Relaxed structures: NaGeO6I

Biaxial strain was applied to NaGeO6I in the (0001) plane. Positive strain is tensile. The atoms and the rest of the lattice relaxed, so that the only stress is the imposed one.

NaGeO6I (P312), relaxed in HSE06 (our DFT code):
{"group": "P312", "cell": {"a": 4.995, "c": 5.263}, "sites": [["Ge", "1d", "1/3", "2/3", 0.5], ["I", "1f", "2/3", "1/3", 0.5], ["Na", "1a", 0, 0, 0], ["O", "6l", 0.3782, 0.0033, 0.6995]]}

NaGeO6I (P312), relaxed in AM05 (VASP):
{"group": "P312", "cell": {"a": 5.027, "c": 5.329}, "sites": [["Ge", "1d", "1/3", "2/3", 0.5], ["I", "1f", "2/3", "1/3", 0.5], ["Na", "1a", 0, 0, 0], ["O", "6l", 0.3777, 0.0018, 0.7007]]}

NaGeO6I (P312), relaxed in sX-LDA (VASP):
{"group": "P312", "cell": {"a": 4.902, "c": 4.982}, "sites": [["Ge", "1d", "1/3", "2/3", 0.5], ["I", "1f", "2/3", "1/3", 0.5], ["Na", "1a", 0, 0, 0], ["O", "6l", 0.3767, 0.0045, 0.7052]]}

NaGeO6I (P312), relaxed in LDA (SIESTA):
{"group": "P312", "cell": {"a": 5.073, "c": 4.995}, "sites": [["Ge", "1d", "1/3", "2/3", 0.5], ["I", "1f", "2/3", "1/3", 0.5], ["Na", "1a", 0, 0, 0], ["O", "6l", 0.0052, 0.3785, 0.7193]]}

NaGeO6I (P312), -1% biaxial strain in the (0001) plane, relaxed in HSE06 (our DFT code):
{"group": "P312", "cell": {"a": 4.946, "c": 5.297}, "sites": [["Ge", "1d", "1/3", "2/3", 0.5], ["I", "1f", "2/3", "1/3", 0.5], ["Na", "1a", 0, 0, 0], ["O", "6l", 0.3758, 0.0029, 0.6987]]}

NaGeO6I (P312), -1% biaxial strain in the (0001) plane, relaxed in PBEsol (our DFT code):
{"group": "P312", "cell": {"a": 4.973, "c": 5.277}, "sites": [["Ge", "1d", "1/3", "2/3", 0.5], ["I", "1f", "2/3", "1/3", 0.5], ["Na", "1a", 0, 0, 0], ["O", "6l", 0.3743, 0.001, 0.7034]]}

NaGeO6I (P312), -1% biaxial strain in the (0001) plane, relaxed in r2SCAN (our DFT code):
{"group": "P312", "cell": {"a": 4.955, "c": 5.208}, "sites": [["Ge", "1d", "1/3", "2/3", 0.5], ["I", "1f", "2/3", "1/3", 0.5], ["Na", "1a", 0, 0, 0], ["O", "6l", 0.3741, 0.0016, 0.7036]]}

NaGeO6I (P312), -1% biaxial strain in the (0001) plane, relaxed in sX-LDA (VASP):
{"group": "P312", "cell": {"a": 4.855, "c": 5.034}, "sites": [["Ge", "1d", "1/3", "2/3", 0.5], ["I", "1f", "2/3", "1/3", 0.5], ["Na", "1a", 0, 0, 0], ["O", "6l", 0.3745, 0.0041, 0.7037]]}

NaGeO6I (P312), -2% biaxial strain in the (0001) plane, relaxed in HSE06 (our DFT code):
{"group": "P312", "cell": {"a": 4.896, "c": 5.333}, "sites": [["Ge", "1d", "1/3", "2/3", 0.5], ["I", "1f", "2/3", "1/3", 0.5], ["Na", "1a", 0, 0, 0], ["O", "6l", 0.3732, 0.0024, 0.6979]]}

NaGeO6I (P312), -2% biaxial strain in the (0001) plane, relaxed in PBEsol (our DFT code):
{"group": "P312", "cell": {"a": 4.923, "c": 5.317}, "sites": [["Ge", "1d", "1/3", "2/3", 0.5], ["I", "1f", "2/3", "1/3", 0.5], ["Na", "1a", 0, 0, 0], ["O", "6l", 0.3716, 0.0006, 0.7024]]}

NaGeO6I (P312), -2% biaxial strain in the (0001) plane, relaxed in r2SCAN (our DFT code):
{"group": "P312", "cell": {"a": 4.905, "c": 5.248}, "sites": [["Ge", "1d", "1/3", "2/3", 0.5], ["I", "1f", "2/3", "1/3", 0.5], ["Na", "1a", 0, 0, 0], ["O", "6l", 0.3716, 0.0012, 0.7026]]}

NaGeO6I (P312), -2% biaxial strain in the (0001) plane, relaxed in sX-LDA (VASP):
{"group": "P312", "cell": {"a": 4.806, "c": 5.058}, "sites": [["Ge", "1d", "1/3", "2/3", 0.5], ["I", "1f", "2/3", "1/3", 0.5], ["Na", "1a", 0, 0, 0], ["O", "6l", 0.372, 0.0037, 0.7033]]}

NaGeO6I (P312), -3% biaxial strain in the (0001) plane, relaxed in HSE06 (our DFT code):
{"group": "P312", "cell": {"a": 4.846, "c": 5.372}, "sites": [["Ge", "1d", "1/3", "2/3", 0.5], ["I", "1f", "2/3", "1/3", 0.5], ["Na", "1a", 0, 0, 0], ["O", "6l", 0.3704, 0.0021, 0.6971]]}

NaGeO6I (P312), -3% biaxial strain in the (0001) plane, relaxed in PBEsol (our DFT code):
{"group": "P312", "cell": {"a": 4.873, "c": 5.359}, "sites": [["Ge", "1d", "1/3", "2/3", 0.5], ["I", "1f", "2/3", "1/3", 0.5], ["Na", "1a", 0, 0, 0], ["O", "6l", 0.3688, 0.0002, 0.7013]]}

NaGeO6I (P312), -3% biaxial strain in the (0001) plane, relaxed in r2SCAN (our DFT code):
{"group": "P312", "cell": {"a": 4.855, "c": 5.29}, "sites": [["Ge", "1d", "1/3", "2/3", 0.5], ["I", "1f", "2/3", "1/3", 0.5], ["Na", "1a", 0, 0, 0], ["O", "6l", 0.369, 0.0008, 0.7016]]}

NaGeO6I (P312), -3% biaxial strain in the (0001) plane, relaxed in AM05 (VASP):
{"group": "P312", "cell": {"a": 4.876, "c": 5.437}, "sites": [["Ge", "1d", "1/3", "2/3", 0.5], ["I", "1f", "2/3", "1/3", 0.5], ["Na", "1a", 0, 0, 0], ["O", "6l", 0.3697, 0.0005, 0.6983]]}

NaGeO6I (P312), -3% biaxial strain in the (0001) plane, relaxed in sX-LDA (VASP):
{"group": "P312", "cell": {"a": 4.757, "c": 5.108}, "sites": [["Ge", "1d", "1/3", "2/3", 0.5], ["I", "1f", "2/3", "1/3", 0.5], ["Na", "1a", 0, 0, 0], ["O", "6l", 0.3694, 0.0034, 0.702]]}

NaGeO6I (P312), -3% biaxial strain in the (0001) plane, relaxed in LDA (SIESTA):
{"group": "P312", "cell": {"a": 4.921, "c": 5.137}, "sites": [["Ge", "1d", "1/3", "2/3", 0.5], ["I", "1f", "2/3", "1/3", 0.5], ["Na", "1a", 0, 0, 0], ["O", "6l", 0.0062, 0.3721, 0.7151]]}

NaGeO6I (P312), -3% biaxial strain in the (0001) plane, other dimensions held, relaxed in HSE06 (our DFT code):
{"group": "P312", "cell": {"a": 4.846, "c": 5.263}, "sites": [["Ge", "1d", "1/3", "2/3", 0.5], ["I", "1f", "2/3", "1/3", 0.5], ["Na", "1a", 0, 0, 0], ["O", "6l", 0.3706, 0.002, 0.7008]]}

NaGeO6I (P312), -3% biaxial strain in the (0001) plane, other dimensions held, relaxed in PBEsol (our DFT code):
{"group": "P312", "cell": {"a": 4.873, "c": 5.24}, "sites": [["Ge", "1d", "1/3", "2/3", 0.5], ["I", "1f", "2/3", "1/3", 0.5], ["Na", "1a", 0, 0, 0], ["O", "6l", 0.3691, 0.0002, 0.7056]]}

NaGeO6I (P312), -3% biaxial strain in the (0001) plane, other dimensions held, relaxed in r2SCAN (our DFT code):
{"group": "P312", "cell": {"a": 4.855, "c": 5.171}, "sites": [["Ge", "1d", "1/3", "2/3", 0.5], ["I", "1f", "2/3", "1/3", 0.5], ["Na", "1a", 0, 0, 0], ["O", "6l", 0.3692, 0.0008, 0.7058]]}

NaGeO6I (P312), -3% biaxial strain in the (0001) plane, other dimensions held, relaxed in sX-LDA (VASP):
{"group": "P312", "cell": {"a": 4.757, "c": 4.996}, "sites": [["Ge", "1d", "1/3", "2/3", 0.5], ["I", "1f", "2/3", "1/3", 0.5], ["Na", "1a", 0, 0, 0], ["O", "6l", 0.3696, 0.0034, 0.7061]]}
